AuAg4 (Ccce)

This crystal was built from AuSn4 (Aea2) by replacing Sn by Ag.

We optimised the atoms and lattice with plane-wave r2SCAN in VASP, keeping the symmetry. For comparison we relaxed it with PBEsol (VASP) and the machine-learned potential MACE-MPA-0.

Computing times, on virtual CPUs of a shared Intel Xeon server
Method | k-points | One run
r2SCAN (VASP) | 5×5×5 | 5.3 min on 1 CPU
PBEsol (VASP) | 5×5×5 | 91 s on 1 CPU
LAK (VASP) | 5×5×5 | 8.3 min on 1 CPU
MACE-MPA-0 | n/a | under 1 s on 1 CPU
One run is the wall time to compute the 10-atom cell from scratch, at fixed geometry with those k-points, plus any analysis of its bands, orbitals and charges, which differs between methods.

The cell's proportions changed by 31% as it relaxed. A machine-learned potential finds that this structure, once disturbed, distorts and gains at least 133 meV per atom. The density of states is a broadened average over interpolated bands, and can be 20% or more from the value at the Fermi level itself.

The crystal is orthorhombic, Ccce (No. 68, origin choice 1), with a = 5.527 Å, b = 12.948 Å, c = 5.425 Å. Its sites are Ag 16i (0.328, 0.1502, 0.191); Au 4a (0, 0, 0).

Property | r2SCAN | PBEsol | MACE-MPA-0
Formation energy (eV/atom) | 0.156 | 0.207 | 0.158
Volume per atom (Å³) | 19.41 | 18.65 | 20.36
Density of states at E_F (states/eV per atom) | 0.24 | 0.25 | n/a

It has no band gap in r2SCAN, and the states at the Fermi level are mainly Ag p, Ag s and Ag d.

A sample of this composition has been made, with a cell that fits Fm-3m (McKeehan, 1922).

At 0 K, MACE-MPA-0 finds it unstable, with imaginary vibration at the zone centre (down to 34i cm⁻¹). In r2SCAN it is unstable against its elements.